Ta2NbN3 (P3)

The starting structure is that of TaN (P-62m), with 1/3 of the Ta replaced by Nb in one ordered arrangement.

How was it computed?
VASP relaxed the cell in PBEsol, with PBE PAW potentials (N, Nb_sv, Ta_pv), a 520 eV cutoff, Gaussian smearing of 0.1 eV. A copy was also relaxed with the machine-learned potential PET-MAD-S 1.6.

Computing times, on virtual CPUs of a shared server
Method | k-points | One run
PBEsol (VASP) | 7×7×5 | 3.7 min on 1 CPU
r2SCAN (VASP) | 7×7×5 | 2.7 min on 4 CPUs
PET-MAD-S 1.6 | n/a | under 1 s on 1 CPU
One run is the wall time to compute the 12-atom cell from scratch, at fixed geometry with those k-points, plus any analysis of its bands, orbitals and charges, which differs between methods.

The density of states is a broadened average over interpolated bands, and can be 20% or more from the value at the Fermi level itself.

Where are the atoms?
{"space_group": "P3 (No. 143)", "abc_angstrom": [5.186, 5.186, 5.791], "angles": [90, 90, 120], "sites": [["N", "3d", 0.3345, 0.0598, 0.9992], ["N", "3d", 0.3345, 0.0616, 0.5008], ["Nb", "1a", 0, 0, 0.2509], ["Nb", "1b", 0.3333, 0.6667, 0.5012], ["Ta", "1b", 0.3333, 0.6667, 0.9987], ["Ta", "1c", 0.6667, 0.3333, 0.2509], ["Ta", "1c", 0.6667, 0.3333, 0.7492], ["Ta", "1a", 0, 0, 0.7491]]}

What is known of its stability?
At 0 K, PET-MAD-S 1.6 finds no imaginary vibration in a supercell of 48 atoms.

What does the calculation predict?
Property | PBEsol | PET-MAD-S 1.6
Formation energy (eV/atom) | −1.369 | −1.307
Bulk modulus (GPa) | n/a | 275
Density of states within 0.4 eV of E_F (states/eV per atom) | 0.12 | n/a